Relaxed structures: SnHfO4

A uniaxial stress strained SnHfO4 along [110]. Positive strain is tensile. The atoms and the rest of the lattice relaxed, so that the only stress is the imposed one.

SnHfO4 (P-421m), -3% uniaxial strain along [110], relaxed in r2SCAN (VASP):
{"group": "Cmm2", "cell": {"a": 6.574, "b": 6.757, "c": 6.512}, "sites": [["Hf", "2a", 0, 0, 0.1243], ["Hf", "2b", 0, 0.5, 0.8761], ["O", "4d", 0.1925, 0.5, 0.1266], ["O", "4d", 0.1947, 0.5, 0.625], ["O", "4e", 0, 0.1941, 0.8743], ["O", "4e", 0, 0.1958, 0.3741], ["Sn", "2a", 0, 0, 0.6233], ["Sn", "2b", 0, 0.5, 0.3763]]}

SnHfO4 (P-421m), -3% uniaxial strain along [110], relaxed in PBEsol (VASP):
{"group": "Cmm2", "cell": {"a": 6.575, "b": 6.754, "c": 6.519}, "sites": [["Hf", "2a", 0, 0, 0.1236], ["Hf", "2b", 0, 0.5, 0.8768], ["O", "4d", 0.1925, 0.5, 0.1261], ["O", "4d", 0.1943, 0.5, 0.626], ["O", "4e", 0, 0.1941, 0.8749], ["O", "4e", 0, 0.1954, 0.373], ["Sn", "2a", 0, 0, 0.6233], ["Sn", "2b", 0, 0.5, 0.3763]]}

SnHfO4 (P-421m), -1.5% uniaxial strain along [110], relaxed in r2SCAN (VASP):
{"group": "Cmm2", "cell": {"a": 6.676, "b": 6.768, "c": 6.468}, "sites": [["Hf", "2a", 0, 0, 0.1243], ["Hf", "2b", 0, 0.5, 0.8759], ["O", "4d", 0.1936, 0.5, 0.1263], ["O", "4d", 0.1955, 0.5, 0.6253], ["O", "4e", 0, 0.1943, 0.8741], ["O", "4e", 0, 0.196, 0.3742], ["Sn", "2a", 0, 0, 0.6235], ["Sn", "2b", 0, 0.5, 0.3763]]}

SnHfO4 (P-421m), -1.5% uniaxial strain along [110], relaxed in PBEsol (VASP):
{"group": "Cmm2", "cell": {"a": 6.677, "b": 6.767, "c": 6.472}, "sites": [["Hf", "2a", 0, 0, 0.1237], ["Hf", "2b", 0, 0.5, 0.8765], ["O", "4d", 0.1937, 0.5, 0.1257], ["O", "4d", 0.1951, 0.5, 0.6263], ["O", "4e", 0, 0.1944, 0.8748], ["O", "4e", 0, 0.1956, 0.3732], ["Sn", "2a", 0, 0, 0.6235], ["Sn", "2b", 0, 0.5, 0.3763]]}

SnHfO4 (P-421m), +1.5% uniaxial strain along [110], relaxed in r2SCAN (VASP):
{"group": "Cmm2", "cell": {"a": 6.787, "b": 6.879, "c": 6.391}, "sites": [["Hf", "2a", 0, 0, 0.8757], ["Hf", "2b", 0, 0.5, 0.1245], ["O", "4d", 0.1945, 0, 0.1261], ["O", "4d", 0.1961, 0, 0.6255], ["O", "4e", 0, 0.3036, 0.374], ["O", "4e", 0, 0.3049, 0.8743], ["Sn", "2a", 0, 0, 0.3762], ["Sn", "2b", 0, 0.5, 0.6237]]}

SnHfO4 (P-421m), +1.5% uniaxial strain along [110], relaxed in PBEsol (VASP):
{"group": "Cmm2", "cell": {"a": 6.79, "b": 6.88, "c": 6.392}, "sites": [["Hf", "2a", 0, 0, 0.8762], ["Hf", "2b", 0, 0.5, 0.124], ["O", "4d", 0.1948, 0, 0.1255], ["O", "4d", 0.1958, 0, 0.6265], ["O", "4e", 0, 0.3039, 0.373], ["O", "4e", 0, 0.3046, 0.875], ["Sn", "2a", 0, 0, 0.3761], ["Sn", "2b", 0, 0.5, 0.6237]]}

SnHfO4 (P-421m), +3% uniaxial strain along [110], relaxed in r2SCAN (VASP):
{"group": "Cmm2", "cell": {"a": 6.796, "b": 6.981, "c": 6.359}, "sites": [["Hf", "2a", 0, 0, 0.8757], ["Hf", "2b", 0, 0.5, 0.1247], ["O", "4d", 0.1945, 0, 0.1262], ["O", "4d", 0.196, 0, 0.6254], ["O", "4e", 0, 0.3037, 0.3737], ["O", "4e", 0, 0.3045, 0.8746], ["Sn", "2a", 0, 0, 0.3761], ["Sn", "2b", 0, 0.5, 0.6237]]}

SnHfO4 (P-421m), +3% uniaxial strain along [110], relaxed in PBEsol (VASP):
{"group": "Cmm2", "cell": {"a": 6.8, "b": 6.982, "c": 6.358}, "sites": [["Hf", "2a", 0, 0, 0.8762], ["Hf", "2b", 0, 0.5, 0.1242], ["O", "4d", 0.1948, 0, 0.1256], ["O", "4d", 0.1958, 0, 0.6264], ["O", "4e", 0, 0.3039, 0.3726], ["O", "4e", 0, 0.3041, 0.8754], ["Sn", "2a", 0, 0, 0.376], ["Sn", "2b", 0, 0.5, 0.6237]]}

SnHfO4 (P-421m), +3% uniaxial strain along [110], other dimensions held, relaxed in r2SCAN (VASP):
{"group": "Cmm2", "cell": {"a": 6.778, "b": 6.981, "c": 6.427}, "sites": [["Hf", "2a", 0, 0, 0.8758], ["Hf", "2b", 0, 0.5, 0.1247], ["O", "4d", 0.1938, 0, 0.126], ["O", "4d", 0.1953, 0, 0.6254], ["O", "4e", 0, 0.3043, 0.3736], ["O", "4e", 0, 0.3051, 0.8749], ["Sn", "2a", 0, 0, 0.376], ["Sn", "2b", 0, 0.5, 0.6238]]}

SnHfO4 (P-421m), +3% uniaxial strain along [110], other dimensions held, relaxed in PBEsol (VASP):
{"group": "Cmm2", "cell": {"a": 6.779, "b": 6.982, "c": 6.43}, "sites": [["Hf", "2a", 0, 0, 0.8763], ["Hf", "2b", 0, 0.5, 0.1242], ["O", "4d", 0.1941, 0, 0.1254], ["O", "4d", 0.195, 0, 0.6264], ["O", "4e", 0, 0.3046, 0.3725], ["O", "4e", 0, 0.3047, 0.8757], ["Sn", "2a", 0, 0, 0.3758], ["Sn", "2b", 0, 0.5, 0.6238]]}
